ScMo4Cr2O17 (P-3m1)

The starting structure is that of Mo6TlO17 (P-3m1), with the Mo on one of its sites replaced by Cr, and Tl replaced by Sc.

VASP relaxed the atoms and the lattice in PBE+U, with PBE PAW potentials (O, Sc_sv, Cr_pv, Mo_pv), a 520 eV cutoff, Gaussian smearing of 0.05 eV, U = 3.7 eV on Cr d, U = 4.38 eV on Mo d and 5×5×2 k-points along the computed cell's own vectors. r2SCAN was run once at that geometry, with no U, from the same starting spins. Its potential for Cr has the 3p shell in the core. The spins are collinear and spin–orbit coupling is left out, so no moment has an orbital part. An atom's moment is the part within a sphere round it, so the atoms' moments needn't add up to the cell's. In a test, such moments on V to Ni lay typically 0.2 to 0.4 μB from measured ordered moments. In a test, a search of spin orders like the one below ended with antiparallel spins for three in four known antiferromagnets, and with parallel ones for seven in eight ferromagnets.

Computing times, on virtual CPUs of a shared server
Method | k-points | Work | Runs | Total CPU time
PBE+U (VASP) | 5×5×2 | 1 cell of 24 atoms, relaxed | 7 | 3.1 h
r2SCAN (VASP) | 5×5×2 | 1 cell of 24 atoms, fixed geometry | 1 | 58 min
A total includes any relaxation, mostly from another method's geometry, and further runs for band edges, spin states, other properties or references, whose cells and meshes can differ.

A machine-learned potential finds that the relaxed structure, once disturbed, distorts and gains about 31 meV per atom or more. In a metal, r2SCAN tends to overstate moments. The PBE+U formation energy is against the pure elements, each relaxed by the same method but with no U on Cr or Mo. It includes the fitted corrections of Wang et al. (2021) that the Materials Project uses: −0.687 eV for each O, −1.999 eV for each Cr and −3.202 eV for each Mo. In a test on known compounds, such values lay typically 0.05 eV per atom from measured enthalpies, and over 0.18 in one case of ten. It doesn't show whether the crystal is stable against other compounds.

The crystal is trigonal (P-3m1). Its 24-atom cell in extended XYZ format, in Å:
24
Lattice="5.6446 0 0 -2.8223 4.8883 0 0 0 12.1904" pbc="T T T"
O 1.411 2.444 6.095
O -1.411 2.444 6.095
O 2.822 0 6.095
O 2.822 1.629 11.602
O 0 3.259 0.588
O 4.18 0.845 8.249
O 2.822 3.197 8.249
O -1.517 4.135 10.675
O 0 1.508 10.675
O 1.517 4.135 10.675
O 1.306 0.754 1.515
O 2.822 3.381 1.515
O 4.339 0.754 1.515
O -1.358 4.043 3.941
O 0 1.691 3.941
O 1.358 4.043 3.941
O 1.464 0.845 8.249
Sc 0 0 0
Cr 0 0 3.266
Cr 0 0 8.925
Mo 2.822 1.629 7.148
Mo 0 3.259 5.042
Mo 2.822 1.629 1.104
Mo 0 3.259 11.086

Spin moments in μB, in the same order of atoms:
PBE+U: 0.00 0.00 0.00 0.00 0.00 0.13 0.13 0.00 0.00 0.00 0.00 0.00 0.00 −0.13 −0.13 −0.13 0.13 0.00 2.62 −2.62 −0.19 0.19 0.04 −0.04
r2SCAN: 0.00 0.00 0.00 0.00 0.00 0.10 0.10 0.00 0.00 0.00 0.00 0.00 0.00 −0.10 −0.10 −0.10 0.10 0.00 2.34 −2.36 −0.18 0.18 0.04 −0.04

Net spin moment of the 24-atom cell: PBE+U gives 0.00 μB, r2SCAN gives 0.00 μB
Formation energy: PBE+U gives −2.083 eV/atom
Volume: PBE+U gives 14.02 Å³ per atom

In PBE+U the state given has antiparallel spins that cancel, and no gap or one of under 0.1 eV. Its spins started with sizes of 4 μB on Cr. The crystal was first relaxed from a start with parallel spins, and one other pattern of signs was then tried at that geometry. That lay 4 meV per atom of Cr below the first state, so it was relaxed in its turn and is the one given. The first had parallel spins, with a net moment of 5.00 μB for this cell. So small a difference leaves the true order open. The relaxation kept the symmetry of the atoms and their starting spins. Any distortions of under 0.02 Å were then averaged out.